Relaxed structures: HfTaNb2C4

In HfTaNb2C4, one C atom in 16 (next to 3 Hf and 3 Nb) was replaced by B, O or P. All runs used one cell of 32 atoms, in which the atoms and the lattice relaxed.

HfTaNb2C4 (R3m), relaxed in PBEsol:
{"group": "R3m", "cell": {"a": 3.17, "c": 31.075}, "sites": [["C", "3a", 0, 0, 0.1251], ["C", "3a", 0, 0, 0.3772], ["C", "3a", 0, 0, 0.6233], ["C", "3a", 0, 0, 0.8744], ["Hf", "3a", 0, 0, 0.9999], ["Nb", "3a", 0, 0, 0.2485], ["Nb", "3a", 0, 0, 0.5002], ["Ta", "3a", 0, 0, 0.7515]]}

HfTaNb2C4 (R3m), relaxed in HSE06:
{"group": "R3m", "cell": {"a": 3.178, "c": 31.145}, "sites": [["C", "3a", 0, 0, 0.1256], ["C", "3a", 0, 0, 0.377], ["C", "3a", 0, 0, 0.6226], ["C", "3a", 0, 0, 0.8748], ["Hf", "3a", 0, 0, 0.0002], ["Nb", "3a", 0, 0, 0.4997], ["Nb", "3a", 0, 0, 0.7518], ["Ta", "3a", 0, 0, 0.2483]]}

B substituting for C (next to 3 Hf and 3 Nb) in HfTaNb2C4 (R3m), 1 in 16, relaxed in r2SCAN:
{"group": "R3m", "cell": {"a": 6.392, "c": 31.356}, "sites": [["B", "3a", 0, 0, 0.6228], ["C", "3a", 0, 0, 0.1248], ["C", "3a", 0, 0, 0.3777], ["C", "3a", 0, 0, 0.8738], ["C", "9b", 0.0005, 0.5002, 0.8743], ["C", "9b", 0.1668, 0.3336, 0.4582], ["C", "9b", 0.1668, 0.3337, 0.9567], ["C", "9b", 0.1671, 0.3343, 0.7109], ["Hf", "3a", 0, 0, 0.9997], ["Hf", "9b", 0.0027, 0.5013, 0.0004], ["Nb", "3a", 0, 0, 0.2486], ["Nb", "3a", 0, 0, 0.5001], ["Nb", "9b", 0.1674, 0.3347, 0.5815], ["Nb", "9b", 0.1677, 0.3354, 0.8333], ["Ta", "3a", 0, 0, 0.7516], ["Ta", "9b", 0.0012, 0.5006, 0.7516]]}

B substituting for C (next to 3 Hf and 3 Nb) in HfTaNb2C4 (R3m), 1 in 16, relaxed in PBEsol:
{"group": "R3m", "cell": {"a": 6.35, "c": 31.155}, "sites": [["B", "3a", 0, 0, 0.6227], ["C", "3a", 0, 0, 0.1251], ["C", "3a", 0, 0, 0.3777], ["C", "3a", 0, 0, 0.8739], ["C", "9b", 0.0005, 0.5002, 0.8743], ["C", "9b", 0.1667, 0.3335, 0.4584], ["C", "9b", 0.1668, 0.3337, 0.9566], ["C", "9b", 0.167, 0.3341, 0.7108], ["Hf", "3a", 0, 0, 0.9997], ["Hf", "9b", 0.0031, 0.5016, 0.0005], ["Nb", "3a", 0, 0, 0.2486], ["Nb", "3a", 0, 0, 0.5001], ["Nb", "9b", 0.1676, 0.3351, 0.8333], ["Nb", "9b", 0.1679, 0.3358, 0.5814], ["Ta", "3a", 0, 0, 0.7516], ["Ta", "9b", 0.001, 0.5005, 0.7516]]}

B substituting for C (next to 3 Hf and 3 Nb) in HfTaNb2C4 (R3m), 1 in 16, relaxed in HSE06:
{"group": "R3m", "cell": {"a": 6.366, "c": 31.228}, "sites": [["B", "3a", 0, 0, 0.1224], ["C", "3a", 0, 0, 0.3738], ["C", "3a", 0, 0, 0.6252], ["C", "3a", 0, 0, 0.8779], ["C", "9b", 0.0005, 0.5002, 0.3743], ["C", "9b", 0.1668, 0.3336, 0.9585], ["C", "9b", 0.1668, 0.3337, 0.4563], ["C", "9b", 0.1671, 0.3343, 0.211], ["Hf", "3a", 0, 0, 0.4996], ["Hf", "9b", 0.0027, 0.5014, 0.5003], ["Nb", "3a", 0, 0, 0.0002], ["Nb", "3a", 0, 0, 0.7483], ["Nb", "9b", 0.1675, 0.3351, 0.0812], ["Nb", "9b", 0.1677, 0.3354, 0.3334], ["Ta", "3a", 0, 0, 0.2519], ["Ta", "9b", 0.0012, 0.5006, 0.2518]]}

O substituting for C (next to 3 Hf and 3 Nb) in HfTaNb2C4 (R3m), 1 in 16, relaxed in r2SCAN:
{"group": "R3m", "cell": {"a": 6.381, "c": 31.283}, "sites": [["C", "3a", 0, 0, 0.3728], ["C", "3a", 0, 0, 0.6256], ["C", "3a", 0, 0, 0.8768], ["C", "9b", 0.0011, 0.5006, 0.6249], ["C", "9b", 0.0015, 0.5007, 0.877], ["C", "9b", 0.167, 0.334, 0.4571], ["C", "9b", 0.1673, 0.3347, 0.7081], ["Hf", "3a", 0, 0, 0.4999], ["Hf", "9b", 0.0057, 0.5029, 0.5008], ["Nb", "3a", 0, 0, 0.001], ["Nb", "3a", 0, 0, 0.7488], ["Nb", "9b", 0.0045, 0.5023, 0.0004], ["Nb", "9b", 0.1782, 0.3563, 0.0803], ["O", "3a", 0, 0, 0.1253], ["Ta", "3a", 0, 0, 0.2511], ["Ta", "9b", 0.1676, 0.3351, 0.5842]]}

O substituting for C (next to 3 Hf and 3 Nb) in HfTaNb2C4 (R3m), 1 in 16, relaxed in PBEsol:
{"group": "R3m", "cell": {"a": 6.34, "c": 31.067}, "sites": [["C", "3a", 0, 0, 0.1267], ["C", "3a", 0, 0, 0.6232], ["C", "3a", 0, 0, 0.8743], ["C", "9b", 0.0005, 0.5003, 0.3764], ["C", "9b", 0.0011, 0.5006, 0.1252], ["C", "9b", 0.1672, 0.3344, 0.2083], ["C", "9b", 0.1673, 0.3346, 0.9563], ["Hf", "3a", 0, 0, 0.0001], ["Hf", "9b", 0.1694, 0.3388, 0.3326], ["Nb", "3a", 0, 0, 0.4992], ["Nb", "3a", 0, 0, 0.7511], ["Nb", "9b", 0.02, 0.51, 0.7529], ["Nb", "9b", 0.1687, 0.3374, 0.8329], ["O", "3a", 0, 0, 0.3755], ["Ta", "3a", 0, 0, 0.2488], ["Ta", "9b", 0.0015, 0.5008, 0.2491]]}

O substituting for C (next to 3 Hf and 3 Nb) in HfTaNb2C4 (R3m), 1 in 16, relaxed in HSE06:
{"group": "R3m", "cell": {"a": 6.353, "c": 31.169}, "sites": [["C", "3a", 0, 0, 0.126], ["C", "3a", 0, 0, 0.3769], ["C", "3a", 0, 0, 0.8727], ["C", "9b", 0.001, 0.5005, 0.1252], ["C", "9b", 0.0014, 0.5007, 0.3772], ["C", "9b", 0.167, 0.334, 0.9567], ["C", "9b", 0.1672, 0.3345, 0.2081], ["Hf", "3a", 0, 0, 0.9999], ["Hf", "9b", 0.0055, 0.5028, 0.0007], ["Nb", "3a", 0, 0, 0.2486], ["Nb", "3a", 0, 0, 0.5011], ["Nb", "9b", 0.0053, 0.5026, 0.5006], ["Nb", "9b", 0.1784, 0.3567, 0.5801], ["O", "3a", 0, 0, 0.6247], ["Ta", "3a", 0, 0, 0.7513], ["Ta", "9b", 0.1676, 0.3351, 0.0843]]}

P substituting for C (next to 3 Hf and 3 Nb) in HfTaNb2C4 (R3m), 1 in 16, relaxed in r2SCAN:
{"group": "R3m", "cell": {"a": 6.44, "c": 31.559}, "sites": [["C", "3a", 0, 0, 0.3705], ["C", "3a", 0, 0, 0.6253], ["C", "3a", 0, 0, 0.8788], ["C", "9b", 0.0018, 0.5009, 0.6249], ["C", "9b", 0.0025, 0.5012, 0.3738], ["C", "9b", 0.1668, 0.3335, 0.4571], ["C", "9b", 0.1669, 0.3338, 0.2114], ["Hf", "3a", 0, 0, 0.5002], ["Hf", "9b", 0.0126, 0.5063, 0.5028], ["Nb", "3a", 0, 0, 0.0004], ["Nb", "3a", 0, 0, 0.748], ["Nb", "9b", 0.0068, 0.5034, 0.9999], ["Nb", "9b", 0.1814, 0.3628, 0.0793], ["P", "3a", 0, 0, 0.1214], ["Ta", "3a", 0, 0, 0.2519], ["Ta", "9b", 0, 0.5, 0.2519]]}

P substituting for C (next to 3 Hf and 3 Nb) in HfTaNb2C4 (R3m), 1 in 16, relaxed in PBEsol:
{"group": "R3m", "cell": {"a": 6.396, "c": 31.356}, "sites": [["C", "3a", 0, 0, 0.3706], ["C", "3a", 0, 0, 0.6256], ["C", "3a", 0, 0, 0.879], ["C", "9b", 0.0017, 0.5008, 0.6251], ["C", "9b", 0.002, 0.501, 0.3739], ["C", "9b", 0.1669, 0.3337, 0.4569], ["C", "9b", 0.167, 0.3339, 0.2114], ["Hf", "3a", 0, 0, 0.5001], ["Hf", "9b", 0.0127, 0.5064, 0.5029], ["Nb", "3a", 0, 0, 0.0003], ["Nb", "3a", 0, 0, 0.7483], ["Nb", "9b", 0.0059, 0.503, 0.9999], ["Nb", "9b", 0.1807, 0.3615, 0.0791], ["P", "3a", 0, 0, 0.1213], ["Ta", "3a", 0, 0, 0.2519], ["Ta", "9b", 0, 0.5, 0.2519]]}

P substituting for C (next to 3 Hf and 3 Nb) in HfTaNb2C4 (R3m), 1 in 16, relaxed in HSE06:
{"group": "R3m", "cell": {"a": 6.414, "c": 31.427}, "sites": [["C", "3a", 0, 0, 0.121], ["C", "3a", 0, 0, 0.3743], ["C", "3a", 0, 0, 0.6295], ["C", "9b", 0.0001, 0.5, 0.8767], ["C", "9b", 0.0005, 0.5003, 0.1218], ["C", "9b", 0.1676, 0.3352, 0.7081], ["C", "9b", 0.1679, 0.3359, 0.9595], ["Hf", "3a", 0, 0, 0.4999], ["Hf", "9b", 0.1728, 0.3455, 0.8306], ["Nb", "3a", 0, 0, 0.2523], ["Nb", "3a", 0, 0, 0.9995], ["Nb", "9b", 0.0301, 0.5151, 0.2543], ["Nb", "9b", 0.1704, 0.3408, 0.3332], ["P", "3a", 0, 0, 0.8792], ["Ta", "3a", 0, 0, 0.7478], ["Ta", "9b", 0.0001, 0.5, 0.7479]]}
